Crystal record: Zr3PtPdNiAl3 (P-62c)

This crystal was derived from Zr3PtPdNiAl3 (P-6) by rearranging the Pd and Pt atoms into a pattern of space group P-62c.

How was it computed?
r2SCAN: meta-GGA DFT (VASP), gave the structure
HSE06: hybrid DFT (VASP), at the r2SCAN geometry
PBEsol: plane-wave DFT (VASP), relaxed for itself
MACE-MPA-0: machine-learned potential, relaxed for itself

Computing times, on virtual CPUs of a shared AMD EPYC server
Method | k-points | One run
r2SCAN (VASP) | 5×5×5 | not given
r2SCAN (GPAW) | 5×5×5 | 24 min on 8 CPUs
PBEsol (VASP) | 5×5×5 | not given
TM (VASP) | 5×5×5 | not given
TPSS (VASP) | 5×5×5 | not given
HSE06 (VASP) | 6×6×6 | not given
MACE-MPA-0 | n/a | under 1 s on 1 CPU
PBEsol+DMFT (w2dynamics) | 6×6×6 | not given
One run is the wall time to compute the 18-atom cell from scratch, at fixed geometry with those k-points, plus any analysis of its bands, orbitals and charges, which differs between methods. HSE06 (VASP) takes its exact exchange from every second k-point along each axis. DMFT's k-points and times are for primitive cells, which can have fewer atoms, and one run covers its bands and all the iterations of its loop.

The properties listed below are for a state with no moment on Ni. HSE06 tends to make a metal's bands too wide and its moments too large, so a GGA is often nearer to measurement. The density of states is a broadened average over interpolated bands, and can be 20% or more from the value at the Fermi level itself. The k-mesh alone can make changes of about 3% in the density of states, so its trend here is hardly resolved.

What does the calculation predict?
Method | Formation energy (eV/atom) | Volume per atom (Å³) | Bulk modulus (GPa) | Density of states within 0.4 eV of E_F (states/eV per atom)
r2SCAN | −0.887 | 17.08 | n/a | 0.42
HSE06 | n/a | n/a | n/a | 0.28
PBEsol | −0.839 | 16.79 | n/a | 0.48
MACE-MPA-0 | −0.826 | 17.29 | 134 | n/a

It has no band gap in r2SCAN. It has none in HSE06 either. The force field EAM has no result, as it relaxes the crystal to another structure. Dynamical mean-field theory (PBEsol+DMFT in w2dynamics; U = 8.5 eV and J = 0.93 eV on Ni d; U = 5.1 eV and J = 0.7 eV on Pd d) describes the paramagnet at 600 K. Such results depend on U and J. The paramagnet is a Fermi liquid. It has a mass enhancement of 1.0 and no large unscreened d moment.

What is known of its stability?
At 0 K, MACE-MPA-0 finds a vibration that is very soft or unstable.

Where are the atoms?
data_Zr3PtPdNiAl3
_symmetry_space_group_name_H-M 'P-62c'
_symmetry_Int_Tables_number 190
_cell_length_a 7.075
_cell_length_b 7.075
_cell_length_c 7.094
_cell_angle_alpha 90
_cell_angle_beta 90
_cell_angle_gamma 120
loop_
_atom_site_label
_atom_site_fract_x
_atom_site_fract_y
_atom_site_fract_z
Al1 0.2424 0.2425 0.25
Ni1 0 0 0
Zr1 0 0.3981 0
Pd1 0.3333 0.6667 0.25
Pt1 0.6667 0.3333 0.25